Relaxed structures: HfTi3O8

Biaxial strain was applied to HfTi3O8 in the (100) plane. Positive strain is tensile. Indices refer to the conventional cell of the ordered crystal (Cm). The atoms and the rest of the lattice relaxed, so that the only stress is the imposed one.

HfTi3O8 (Cm), relaxed in PBE (VASP):
{"group": "Cm", "cell": {"a": 12.53, "b": 3.826, "c": 6.718, "beta": 106.87}, "sites": [["Hf", "2a", 0.3032, 0.5, 0.7111], ["O", "2a", 0.0597, 0, 0.3677], ["O", "2a", 0.1323, 0.5, 0.7088], ["O", "2a", 0.1377, 0, 0.0022], ["O", "2a", 0.2364, 0.5, 0.3475], ["O", "2a", 0.2561, 0, 0.6469], ["O", "2a", 0.3602, 0, 0.3019], ["O", "2a", 0.372, 0.5, 0.0117], ["O", "2a", 0.4465, 0.5, 0.6298], ["Ti", "2a", 0.0985, 0, 0.7067], ["Ti", "2a", 0.1952, 0, 0.2762], ["Ti", "2a", 0.4023, 0.5, 0.2896]]}

HfTi3O8 (Cm), -0.5% biaxial strain in the (100) plane, relaxed in PBE (VASP):
{"group": "Cm", "cell": {"a": 12.572, "b": 3.807, "c": 6.685, "beta": 106.56}, "sites": [["Hf", "2a", 0.303, 0.5, 0.711], ["O", "2a", 0.0597, 0, 0.3675], ["O", "2a", 0.1322, 0.5, 0.7089], ["O", "2a", 0.1379, 0, 0.0024], ["O", "2a", 0.2368, 0.5, 0.3477], ["O", "2a", 0.2551, 0, 0.6455], ["O", "2a", 0.3604, 0, 0.3023], ["O", "2a", 0.3726, 0.5, 0.0115], ["O", "2a", 0.4463, 0.5, 0.6305], ["Ti", "2a", 0.0978, 0, 0.7058], ["Ti", "2a", 0.1953, 0, 0.2767], ["Ti", "2a", 0.4029, 0.5, 0.2903]]}

HfTi3O8 (Cm), -1% biaxial strain in the (100) plane, relaxed in PBE (VASP):
{"group": "Cm", "cell": {"a": 12.614, "b": 3.788, "c": 6.651, "beta": 106.25}, "sites": [["Hf", "2a", 0.3029, 0.5, 0.7111], ["O", "2a", 0.0597, 0, 0.3672], ["O", "2a", 0.1321, 0.5, 0.7089], ["O", "2a", 0.1381, 0, 0.0025], ["O", "2a", 0.2372, 0.5, 0.3479], ["O", "2a", 0.2542, 0, 0.6443], ["O", "2a", 0.3606, 0, 0.3028], ["O", "2a", 0.3733, 0.5, 0.0112], ["O", "2a", 0.4461, 0.5, 0.6312], ["Ti", "2a", 0.0969, 0, 0.705], ["Ti", "2a", 0.1954, 0, 0.2771], ["Ti", "2a", 0.4036, 0.5, 0.291]]}

HfTi3O8 (Cm), -1.5% biaxial strain in the (100) plane, relaxed in PBE (VASP):
{"group": "Cm", "cell": {"a": 12.656, "b": 3.769, "c": 6.618, "beta": 105.92}, "sites": [["Hf", "2a", 0.3027, 0.5, 0.7112], ["O", "2a", 0.0598, 0, 0.3669], ["O", "2a", 0.1319, 0.5, 0.7088], ["O", "2a", 0.1383, 0, 0.0027], ["O", "2a", 0.2377, 0.5, 0.348], ["O", "2a", 0.2533, 0, 0.6432], ["O", "2a", 0.3609, 0, 0.3032], ["O", "2a", 0.3739, 0.5, 0.011], ["O", "2a", 0.4459, 0.5, 0.6318], ["Ti", "2a", 0.0961, 0, 0.7042], ["Ti", "2a", 0.1954, 0, 0.2775], ["Ti", "2a", 0.4042, 0.5, 0.2916]]}

HfTi3O8 (Cm), -1.5% biaxial strain in the (100) plane, other dimensions held, relaxed in PBE (VASP):
{"group": "Cm", "cell": {"a": 12.515, "b": 3.769, "c": 6.618, "beta": 106.63}, "sites": [["Hf", "2a", 0.3035, 0.5, 0.7119], ["O", "2a", 0.0598, 0, 0.3681], ["O", "2a", 0.1322, 0.5, 0.7096], ["O", "2a", 0.1364, 0, 0.0018], ["O", "2a", 0.2364, 0.5, 0.3469], ["O", "2a", 0.2547, 0, 0.6436], ["O", "2a", 0.3605, 0, 0.3023], ["O", "2a", 0.3757, 0.5, 0.0119], ["O", "2a", 0.4458, 0.5, 0.6295], ["Ti", "2a", 0.0975, 0, 0.7048], ["Ti", "2a", 0.1946, 0, 0.2776], ["Ti", "2a", 0.4029, 0.5, 0.2919]]}
